Relaxed structures: Al3BP3Sb

Hydrostatic pressure was applied to Al3BP3Sb. The atoms and the lattice relaxed at each pressure.

Al3BP3Sb (P3m1), relaxed in LDA (VASP):
{"group": "P3m1", "cell": {"a": 3.758, "c": 12.841}, "sites": [["Al", "1b", "1/3", "2/3", 0.5091], ["Al", "1c", "2/3", "1/3", 0.2619], ["Al", "1c", "2/3", "1/3", 0.7573], ["B", "1b", "1/3", "2/3", 0.983], ["P", "1b", "1/3", "2/3", 0.6915], ["P", "1c", "2/3", "1/3", 0.443], ["P", "1c", "2/3", "1/3", 0.9417], ["Sb", "1b", "1/3", "2/3", 0.1605]]}

Al3BP3Sb (P3m1), relaxed in TM (VASP):
{"group": "P3m1", "cell": {"a": 3.762, "c": 12.882}, "sites": [["Al", "1b", "1/3", "2/3", 0.5093], ["Al", "1c", "2/3", "1/3", 0.2626], ["Al", "1c", "2/3", "1/3", 0.7572], ["B", "1b", "1/3", "2/3", 0.9825], ["P", "1b", "1/3", "2/3", 0.6914], ["P", "1c", "2/3", "1/3", 0.4434], ["P", "1c", "2/3", "1/3", 0.9413], ["Sb", "1b", "1/3", "2/3", 0.1603]]}

Al3BP3Sb (P3m1), at 2 GPa, relaxed in PBEsol (our DFT code):
{"group": "P3m1", "cell": {"a": 3.742, "c": 12.828}, "sites": [["Al", "1b", "1/3", "2/3", 0.5093], ["Al", "1c", "2/3", "1/3", 0.2619], ["Al", "1c", "2/3", "1/3", 0.7578], ["B", "1b", "1/3", "2/3", 0.9827], ["P", "1b", "1/3", "2/3", 0.6915], ["P", "1c", "2/3", "1/3", 0.4428], ["P", "1c", "2/3", "1/3", 0.9421], ["Sb", "1b", "1/3", "2/3", 0.1599]]}

Al3BP3Sb (P3m1), at 2 GPa, relaxed in LDA (VASP):
{"group": "P3m1", "cell": {"a": 3.726, "c": 12.77}, "sites": [["Al", "1b", "1/3", "2/3", 0.5093], ["Al", "1c", "2/3", "1/3", 0.2621], ["Al", "1c", "2/3", "1/3", 0.7577], ["B", "1b", "1/3", "2/3", 0.9826], ["P", "1b", "1/3", "2/3", 0.6914], ["P", "1c", "2/3", "1/3", 0.4429], ["P", "1c", "2/3", "1/3", 0.9419], ["Sb", "1b", "1/3", "2/3", 0.1601]]}

Al3BP3Sb (P3m1), at 2 GPa, relaxed in r2SCAN (our DFT code):
{"group": "P3m1", "cell": {"a": 3.773, "c": 12.815}, "sites": [["Al", "1b", "1/3", "2/3", 0.5083], ["Al", "1c", "2/3", "1/3", 0.2614], ["Al", "1c", "2/3", "1/3", 0.7564], ["B", "1b", "1/3", "2/3", 0.9844], ["P", "1b", "1/3", "2/3", 0.6912], ["P", "1c", "2/3", "1/3", 0.443], ["P", "1c", "2/3", "1/3", 0.9411], ["Sb", "1b", "1/3", "2/3", 0.1623]]}

Al3BP3Sb (P3m1), at 2 GPa, relaxed in TM (VASP):
{"group": "P3m1", "cell": {"a": 3.728, "c": 12.821}, "sites": [["Al", "1b", "1/3", "2/3", 0.5097], ["Al", "1c", "2/3", "1/3", 0.2629], ["Al", "1c", "2/3", "1/3", 0.7578], ["B", "1b", "1/3", "2/3", 0.982], ["P", "1b", "1/3", "2/3", 0.6914], ["P", "1c", "2/3", "1/3", 0.4432], ["P", "1c", "2/3", "1/3", 0.9415], ["Sb", "1b", "1/3", "2/3", 0.1595]]}

Al3BP3Sb (P3m1), at 2 GPa, relaxed in HSE06 (our DFT code):
{"group": "P3m1", "cell": {"a": 3.774, "c": 12.772}, "sites": [["Al", "1b", "1/3", "2/3", 0.5075], ["Al", "1c", "2/3", "1/3", 0.2601], ["Al", "1c", "2/3", "1/3", 0.7564], ["B", "1b", "1/3", "2/3", 0.9855], ["P", "1b", "1/3", "2/3", 0.6912], ["P", "1c", "2/3", "1/3", 0.4426], ["P", "1c", "2/3", "1/3", 0.9419], ["Sb", "1b", "1/3", "2/3", 0.1628]]}

Al3BP3Sb (P3m1), at 4 GPa, relaxed in PBEsol (our DFT code):
{"group": "P3m1", "cell": {"a": 3.71, "c": 12.771}, "sites": [["Al", "1b", "1/3", "2/3", 0.5097], ["Al", "1c", "2/3", "1/3", 0.2622], ["Al", "1c", "2/3", "1/3", 0.7584], ["B", "1b", "1/3", "2/3", 0.9821], ["P", "1b", "1/3", "2/3", 0.6914], ["P", "1c", "2/3", "1/3", 0.4427], ["P", "1c", "2/3", "1/3", 0.9422], ["Sb", "1b", "1/3", "2/3", 0.1592]]}

Al3BP3Sb (P3m1), at 4 GPa, relaxed in LDA (VASP):
{"group": "P3m1", "cell": {"a": 3.695, "c": 12.715}, "sites": [["Al", "1b", "1/3", "2/3", 0.5097], ["Al", "1c", "2/3", "1/3", 0.2625], ["Al", "1c", "2/3", "1/3", 0.7582], ["B", "1b", "1/3", "2/3", 0.982], ["P", "1b", "1/3", "2/3", 0.6914], ["P", "1c", "2/3", "1/3", 0.4428], ["P", "1c", "2/3", "1/3", 0.9421], ["Sb", "1b", "1/3", "2/3", 0.1593]]}

Al3BP3Sb (P3m1), at 4 GPa, relaxed in r2SCAN (our DFT code):
{"group": "P3m1", "cell": {"a": 3.739, "c": 12.761}, "sites": [["Al", "1b", "1/3", "2/3", 0.5088], ["Al", "1c", "2/3", "1/3", 0.262], ["Al", "1c", "2/3", "1/3", 0.7569], ["B", "1b", "1/3", "2/3", 0.9835], ["P", "1b", "1/3", "2/3", 0.6912], ["P", "1c", "2/3", "1/3", 0.443], ["P", "1c", "2/3", "1/3", 0.9412], ["Sb", "1b", "1/3", "2/3", 0.1614]]}

Al3BP3Sb (P3m1), at 4 GPa, relaxed in TM (VASP):
{"group": "P3m1", "cell": {"a": 3.696, "c": 12.77}, "sites": [["Al", "1b", "1/3", "2/3", 0.5102], ["Al", "1c", "2/3", "1/3", 0.2633], ["Al", "1c", "2/3", "1/3", 0.7584], ["B", "1b", "1/3", "2/3", 0.9813], ["P", "1b", "1/3", "2/3", 0.6914], ["P", "1c", "2/3", "1/3", 0.4431], ["P", "1c", "2/3", "1/3", 0.9417], ["Sb", "1b", "1/3", "2/3", 0.1587]]}

Al3BP3Sb (P3m1), at 4 GPa, relaxed in HSE06 (our DFT code):
{"group": "P3m1", "cell": {"a": 3.742, "c": 12.716}, "sites": [["Al", "1b", "1/3", "2/3", 0.508], ["Al", "1c", "2/3", "1/3", 0.2606], ["Al", "1c", "2/3", "1/3", 0.7569], ["B", "1b", "1/3", "2/3", 0.9848], ["P", "1b", "1/3", "2/3", 0.6912], ["P", "1c", "2/3", "1/3", 0.4425], ["P", "1c", "2/3", "1/3", 0.942], ["Sb", "1b", "1/3", "2/3", 0.162]]}

Al3BP3Sb (P3m1), at 6 GPa, relaxed in PBEsol (our DFT code):
{"group": "P3m1", "cell": {"a": 3.678, "c": 12.725}, "sites": [["Al", "1b", "1/3", "2/3", 0.5102], ["Al", "1c", "2/3", "1/3", 0.2627], ["Al", "1c", "2/3", "1/3", 0.759], ["B", "1b", "1/3", "2/3", 0.9815], ["P", "1b", "1/3", "2/3", 0.6914], ["P", "1c", "2/3", "1/3", 0.4425], ["P", "1c", "2/3", "1/3", 0.9424], ["Sb", "1b", "1/3", "2/3", 0.1584]]}

Al3BP3Sb (P3m1), at 6 GPa, relaxed in LDA (VASP):
{"group": "P3m1", "cell": {"a": 3.665, "c": 12.669}, "sites": [["Al", "1b", "1/3", "2/3", 0.5102], ["Al", "1c", "2/3", "1/3", 0.2629], ["Al", "1c", "2/3", "1/3", 0.7588], ["B", "1b", "1/3", "2/3", 0.9813], ["P", "1b", "1/3", "2/3", 0.6914], ["P", "1c", "2/3", "1/3", 0.4427], ["P", "1c", "2/3", "1/3", 0.9422], ["Sb", "1b", "1/3", "2/3", 0.1585]]}

Al3BP3Sb (P3m1), at 6 GPa, relaxed in r2SCAN (our DFT code):
{"group": "P3m1", "cell": {"a": 3.708, "c": 12.713}, "sites": [["Al", "1b", "1/3", "2/3", 0.5093], ["Al", "1c", "2/3", "1/3", 0.2624], ["Al", "1c", "2/3", "1/3", 0.7574], ["B", "1b", "1/3", "2/3", 0.9828], ["P", "1b", "1/3", "2/3", 0.6912], ["P", "1c", "2/3", "1/3", 0.4429], ["P", "1c", "2/3", "1/3", 0.9414], ["Sb", "1b", "1/3", "2/3", 0.1606]]}

Al3BP3Sb (P3m1), at 6 GPa, relaxed in TM (VASP):
{"group": "P3m1", "cell": {"a": 3.664, "c": 12.729}, "sites": [["Al", "1b", "1/3", "2/3", 0.5107], ["Al", "1c", "2/3", "1/3", 0.2638], ["Al", "1c", "2/3", "1/3", 0.759], ["B", "1b", "1/3", "2/3", 0.9805], ["P", "1b", "1/3", "2/3", 0.6913], ["P", "1c", "2/3", "1/3", 0.4429], ["P", "1c", "2/3", "1/3", 0.9418], ["Sb", "1b", "1/3", "2/3", 0.1578]]}

Al3BP3Sb (P3m1), at 6 GPa, relaxed in HSE06 (our DFT code):
{"group": "P3m1", "cell": {"a": 3.71, "c": 12.671}, "sites": [["Al", "1b", "1/3", "2/3", 0.5086], ["Al", "1c", "2/3", "1/3", 0.2612], ["Al", "1c", "2/3", "1/3", 0.7575], ["B", "1b", "1/3", "2/3", 0.9839], ["P", "1b", "1/3", "2/3", 0.6912], ["P", "1c", "2/3", "1/3", 0.4425], ["P", "1c", "2/3", "1/3", 0.9421], ["Sb", "1b", "1/3", "2/3", 0.1611]]}
